Crystal record: V4WCr3N4 (Amm2)

V4WCr3N4 was built from Nb4WCr3N4 (Amm2; itself made from NbCrN by substitution) by replacing Nb by V.

The geometry is from r2SCAN (our DFT code, 500 eV cutoff) under symmetry constraints. Values from the hybrid HSE06 (our DFT code), PBEsol (our DFT code) and the machine-learned potential MACE-MPA-0 follow a separate relaxation.

Computing times, on virtual CPUs of a shared AMD EPYC server
Method | k-points | One run
r2SCAN (our DFT code) | 11×6×6 | 2.4 min on 1 CPU
r2SCAN (VASP) | 11×6×6 | not given
PBEsol (our DFT code) | 11×6×6 | 80 s on 1 CPU
TASK (VASP) | 11×6×6 | not given
r2SCAN (our DFT code, second run) | 11×6×6 | 2.8 min on 2 CPUs
HSE06 (our DFT code) | 10×6×6 | 3 min on 16 CPUs
MACE-MPA-0 | n/a | under 1 s on 1 CPU
PBEsol+DMFT (w2dynamics) | 12×6×6 | not given
One run is the wall time to compute the 12-atom cell from scratch, at fixed geometry with those k-points, plus any analysis of its bands, orbitals and charges, which differs between methods. DMFT's k-points and times are for primitive cells, which can have fewer atoms, and one run covers its bands and all the iterations of its loop.

The properties listed below are for a state with no moment on Cr. HSE06 tends to make a metal's bands too wide and its moments too large, so a GGA is often nearer to measurement. The density of states is a broadened average over interpolated bands, and can be 20% or more from the value at the Fermi level itself.

Orthorhombic, Amm2 (No. 38), with a = 2.873 Å, b = 5.743 Å, c = 14.487 Å
N 2b (1/2, 0, 0.9370), 4d (0, 0.252, 0.0668), 2b (1/2, 0, 0.4325)
Cr 4d (0, 0.240, 0.2001), 2b (1/2, 0, 0.2966)
V 4d (0, 0.243, 0.4191), 2b (1/2, 0, 0.5844), 2b (1/2, 0, 0.0823)
W 2b (1/2, 0, 0.7952)

Formation energy (eV/atom): r2SCAN gives −0.759, HSE06 gives −0.512, PBEsol gives −0.835, MACE-MPA-0 gives −0.724
Volume per atom (Å³): r2SCAN gives 9.96, HSE06 gives 9.75, PBEsol gives 9.81, MACE-MPA-0 gives 10.16
Bulk modulus (GPa): PBEsol gives 312, MACE-MPA-0 gives 152
Density of states within 0.4 eV of E_F (states/eV per atom): r2SCAN gives 0.49, HSE06 gives 0.34, PBEsol gives 0.53
Shear modulus (GPa): PBEsol gives 173, MACE-MPA-0 gives 85
Debye temperature from elasticity (K): PBEsol gives 700, MACE-MPA-0 gives 492
Highest phonon at Γ (cm⁻¹): PBEsol gives 679, MACE-MPA-0 gives 504

It has no band gap in r2SCAN, and the states at the Fermi level are mainly V d and Cr d. It has none in HSE06 either. Dynamical mean-field theory (PBEsol+DMFT in w2dynamics; U = 5.7 eV and J = 0.7 eV on Cr d; U = 5.8 eV and J = 0.64 eV on V d; a static U of 6 eV on N p) describes the paramagnet at 600 K. Such results depend on U and J, and some true Mott insulators stay metals. The paramagnet is a Fermi liquid. It has a mass enhancement of 1.3 and no large unscreened d moment.

At 0 K, PBEsol finds no imaginary vibration at the zone centre.